Relaxed structures: Al7N2P3As2

Hydrostatic pressure was applied to Al7N2P3As2. The atoms and the lattice relaxed at each pressure.

Al7N2P3As2 (Cm), at 1.5 GPa, relaxed in PBEsol (VASP):
{"group": "Cm", "cell": {"a": 12.104, "b": 3.673, "c": 10.857, "beta": 93.94}, "sites": [["Al", "2a", 0.0278, 0, 0.9463], ["Al", "2a", 0.0709, 0.5, 0.2734], ["Al", "2a", 0.129, 0, 0.5842], ["Al", "2a", 0.2385, 0.5, 0.8865], ["Al", "2a", 0.2772, 0, 0.1077], ["Al", "2a", 0.3489, 0.5, 0.4334], ["Al", "2a", 0.4014, 0, 0.7594], ["As", "2a", 0.0955, 0.5, 0.7175], ["As", "2a", 0.4745, 0, 0.0727], ["N", "2a", 0.1955, 0, 0.9515], ["N", "2a", 0.3861, 0.5, 0.8326], ["P", "2a", 0.0329, 0, 0.3928], ["P", "2a", 0.2558, 0.5, 0.2356], ["P", "2a", 0.316, 0, 0.5564]]}

Al7N2P3As2 (Cm), at 3 GPa, relaxed in PBEsol (VASP):
{"group": "Cm", "cell": {"a": 12.053, "b": 3.657, "c": 10.793, "beta": 93.8}, "sites": [["Al", "2a", 0.0283, 0, 0.9448], ["Al", "2a", 0.071, 0.5, 0.273], ["Al", "2a", 0.1285, 0, 0.5845], ["Al", "2a", 0.2383, 0.5, 0.887], ["Al", "2a", 0.2779, 0, 0.1076], ["Al", "2a", 0.3487, 0.5, 0.4336], ["Al", "2a", 0.4006, 0, 0.76], ["As", "2a", 0.0949, 0.5, 0.7183], ["As", "2a", 0.4751, 0, 0.0721], ["N", "2a", 0.196, 0, 0.9512], ["N", "2a", 0.3858, 0.5, 0.8324], ["P", "2a", 0.0329, 0, 0.3928], ["P", "2a", 0.2563, 0.5, 0.2356], ["P", "2a", 0.3158, 0, 0.5569]]}

Al7N2P3As2 (Cm), at 6 GPa, relaxed in PBEsol (VASP):
{"group": "Cm", "cell": {"a": 11.96, "b": 3.63, "c": 10.67, "beta": 93.52}, "sites": [["Al", "2a", 0.0292, 0, 0.9419], ["Al", "2a", 0.0712, 0.5, 0.2723], ["Al", "2a", 0.1277, 0, 0.5849], ["Al", "2a", 0.2379, 0.5, 0.8879], ["Al", "2a", 0.2793, 0, 0.1075], ["Al", "2a", 0.3483, 0.5, 0.4341], ["Al", "2a", 0.3989, 0, 0.7614], ["As", "2a", 0.0937, 0.5, 0.7198], ["As", "2a", 0.4763, 0, 0.0708], ["N", "2a", 0.1971, 0, 0.9507], ["N", "2a", 0.3852, 0.5, 0.8323], ["P", "2a", 0.0328, 0, 0.3928], ["P", "2a", 0.2571, 0.5, 0.2357], ["P", "2a", 0.3154, 0, 0.5578]]}
